HfZr2N2 (Immm)

HfZr2N2 was derived from HfTi2N2 (Immm) by replacing Ti by Zr.

Our DFT code relaxed the cell in r2SCAN, with our DFT code's soft PAW datasets, plane waves to 500 eV, Gaussian smearing of 0.1 eV. A copy was also relaxed with the hybrid HSE06 (our DFT code).

Computing times, on virtual CPUs of a shared AMD EPYC server
Method | k-points | One run
r2SCAN (our DFT code) | 12×12×12 | 66 s on 1 CPU
MS-B86bl (VASP) | 12×12×12 | not given
r2SCAN+rVV10 (VASP) | 12×12×12 | not given
HSE06 (our DFT code) | 10×10×10 | 35 s on 8 CPUs
HISS+SOC (our DFT code) | 10×10×10 | 2.6 min on 16 CPUs
One run is the wall time to compute the 5-atom cell from scratch, at fixed geometry with those k-points, plus any analysis of its bands, orbitals and charges, which differs between methods.

The plasma energy is the unscreened one, from the bands' slopes on the Fermi surface, which was sampled on a fine grid of its own, and not on the k-mesh. It is not the plasmon's energy, which is shifted by transitions between bands. Among metals that have been measured, Drude fits to optical data mostly come within 10% of such values for simple and noble metals. They are up to about 40% lower for transition metals and their compounds, and lower still for strongly correlated ones. The mean over directions is a root mean square. Spin-orbit coupling can matter with Hf: in tests on metals with 5d elements, it lowered the plasma energy by 5% typically and 17% at most. The resistivity is only the part that phonons cause in a perfect, ordered crystal, by the Boltzmann equation with harmonic phonons and no thermal expansion. In tests, half of 74 compounds measured 1.1 to 2 times r2SCAN's value, or 1.2 to 2.1 times PBEsol's, in part from their defects. A quarter measured more, carbides often several times as much, and a few about a third less than was computed. Spin-orbit coupling is left out, and can matter with Hf: in tests with Ta, W, Re, Ir and Pt, leaving it out put the resistivity 4 to 36% low. The mean over directions is the inverse of the mean conductivity, and is near a polycrystal's value. HSE06 tends to make a metal's bands too wide and its moments too large, so a GGA is often nearer to measurement.

The crystal is orthorhombic (Immm). Its primitive cell in fractional coordinates:
a, b, c = 3.239, 4.532, 5.643 Å; α, β, γ = 113.67°, 106.68°, 90°
N 0.3407 0.8407 0.6814
N 0.6593 0.1593 0.3186
Zr 0.6794 0.6794 0.3588
Zr 0.3206 0.3206 0.6412
Hf 0 0 0

Method | Formation energy (eV/atom) | Volume per atom (Å³) | Resistivity from phonons at 300 K (mean over directions), in μΩ cm | Drude plasma energy (mean over directions), in eV
r2SCAN | −1.577 | 14.41 | 40.4 | 4.15
HSE06 | −1.509 | 14.30 | n/a | n/a

It has no band gap in r2SCAN, and the states at the Fermi level are mainly Zr d and Hf d. It has none in HSE06 or HISS+SOC either. PBEsol in our DFT code disagrees on the resistivity from phonons at 300 K (mean over directions), giving 29.9 μΩ cm.

At 0 K, r2SCAN finds no imaginary vibration in a supercell of 320 atoms.